Relaxed structures: Ga3AlSb4

In Ga3AlSb4, one Al atom in 4 was replaced by Zn or Pb. All runs used one cell of 32 atoms, in which the atoms and the lattice relaxed.

Ga3AlSb4 (R3m), relaxed in vdW-DF-C09 (SIESTA):
{"group": "R3m", "cell": {"a": 4.37, "c": 42.723}, "sites": [["Al", "3a", 0, 0, 0.7501], ["Ga", "3a", 0, 0, 0.2501], ["Ga", "3a", 0, 0, 0.5002], ["Ga", "3a", 0, 0, 0.9998], ["Sb", "3a", 0, 0, 0.1876], ["Sb", "3a", 0, 0, 0.4376], ["Sb", "3a", 0, 0, 0.6872], ["Sb", "3a", 0, 0, 0.9373]]}

Zn substituting for Al in Ga3AlSb4 (R3m), 1 in 4, relaxed in PBEsol (VASP):
{"group": "R3m", "cell": {"a": 8.637, "c": 42.468}, "sites": [["Al", "9b", 0.004, 0.502, 0.7506], ["Ga", "3a", 0, 0, 0.2498], ["Ga", "3a", 0, 0, 0.4999], ["Ga", "3a", 0, 0, 0], ["Ga", "9b", 0, 0.5, 0.2497], ["Ga", "9b", 0.1673, 0.3346, 0.8327], ["Ga", "9b", 0.1685, 0.3369, 0.3331], ["Sb", "3a", 0, 0, 0.1878], ["Sb", "3a", 0, 0, 0.4376], ["Sb", "3a", 0, 0, 0.6887], ["Sb", "3a", 0, 0, 0.9377], ["Sb", "9b", 0.0002, 0.5001, 0.9376], ["Sb", "9b", 0.0071, 0.5036, 0.4376], ["Sb", "9b", 0.1671, 0.3341, 0.5209], ["Sb", "9b", 0.1672, 0.3344, 0.0209], ["Zn", "3a", 0, 0, 0.7498]]}

Zn substituting for Al in Ga3AlSb4 (R3m), 1 in 4, relaxed in vdW-DF-C09 (SIESTA):
{"group": "R3m", "cell": {"a": 8.71, "c": 42.832}, "sites": [["Al", "9b", 0.0036, 0.5018, 0.7506], ["Ga", "3a", 0, 0, 0.0001], ["Ga", "3a", 0, 0, 0.2498], ["Ga", "3a", 0, 0, 0.4997], ["Ga", "9b", 0.1667, 0.3334, 0.583], ["Ga", "9b", 0.1674, 0.3348, 0.8326], ["Ga", "9b", 0.1684, 0.3368, 0.3331], ["Sb", "3a", 0, 0, 0.1878], ["Sb", "3a", 0, 0, 0.4375], ["Sb", "3a", 0, 0, 0.6887], ["Sb", "3a", 0, 0, 0.9378], ["Sb", "9b", 0.0002, 0.5001, 0.9376], ["Sb", "9b", 0.0055, 0.5028, 0.4375], ["Sb", "9b", 0.1671, 0.3341, 0.5208], ["Sb", "9b", 0.1672, 0.3344, 0.021], ["Zn", "3a", 0, 0, 0.75]]}

Pb substituting for Al in Ga3AlSb4 (R3m), 1 in 4, relaxed in PBEsol (VASP):
{"group": "R3m", "cell": {"a": 8.751, "c": 42.663}, "sites": [["Al", "9b", 0.1684, 0.3367, 0.0827], ["Ga", "3a", 0, 0, 0.2505], ["Ga", "3a", 0, 0, 0.5009], ["Ga", "3a", 0, 0, 0.9991], ["Ga", "9b", 0.0001, 0.5001, 0.2503], ["Ga", "9b", 0.0048, 0.5024, 0.9987], ["Ga", "9b", 0.1676, 0.3351, 0.8355], ["Pb", "3a", 0, 0, 0.7499], ["Sb", "3a", 0, 0, 0.1889], ["Sb", "3a", 0, 0, 0.4382], ["Sb", "3a", 0, 0, 0.6818], ["Sb", "3a", 0, 0, 0.9369], ["Sb", "9b", 0.0008, 0.5004, 0.1878], ["Sb", "9b", 0.0009, 0.5004, 0.9366], ["Sb", "9b", 0.0009, 0.5005, 0.6865], ["Sb", "9b", 0.1789, 0.3578, 0.7732]]}

Pb substituting for Al in Ga3AlSb4 (R3m), 1 in 4, relaxed in r2SCAN (VASP):
{"group": "R3m", "cell": {"a": 8.785, "c": 42.83}, "sites": [["Al", "9b", 0.0024, 0.5012, 0.2505], ["Ga", "3a", 0, 0, 0.0009], ["Ga", "3a", 0, 0, 0.4993], ["Ga", "3a", 0, 0, 0.7496], ["Ga", "9b", 0.0021, 0.501, 0.4979], ["Ga", "9b", 0.1668, 0.3335, 0.083], ["Ga", "9b", 0.1691, 0.3382, 0.3347], ["Pb", "3a", 0, 0, 0.2503], ["Sb", "3a", 0, 0, 0.0631], ["Sb", "3a", 0, 0, 0.3184], ["Sb", "3a", 0, 0, 0.5621], ["Sb", "3a", 0, 0, 0.811], ["Sb", "9b", 0.0241, 0.512, 0.5601], ["Sb", "9b", 0.1671, 0.3342, 0.1455], ["Sb", "9b", 0.1671, 0.3342, 0.6466], ["Sb", "9b", 0.1673, 0.3346, 0.3967]]}

Pb substituting for Al in Ga3AlSb4 (R3m), 1 in 4, relaxed in vdW-DF-C09 (SIESTA):
{"group": "R3m", "cell": {"a": 8.824, "c": 42.992}, "sites": [["Al", "9b", 0.1683, 0.3366, 0.0828], ["Ga", "3a", 0, 0, 0.2505], ["Ga", "3a", 0, 0, 0.5007], ["Ga", "3a", 0, 0, 0.9992], ["Ga", "9b", 0.0002, 0.5001, 0.2504], ["Ga", "9b", 0.0053, 0.5027, 0.9987], ["Ga", "9b", 0.1675, 0.3349, 0.8354], ["Pb", "3a", 0, 0, 0.7497], ["Sb", "3a", 0, 0, 0.1888], ["Sb", "3a", 0, 0, 0.438], ["Sb", "3a", 0, 0, 0.6816], ["Sb", "3a", 0, 0, 0.9369], ["Sb", "9b", 0.0009, 0.5004, 0.1878], ["Sb", "9b", 0.0011, 0.5005, 0.9366], ["Sb", "9b", 0.0011, 0.5006, 0.6868], ["Sb", "9b", 0.1788, 0.3576, 0.7731]]}
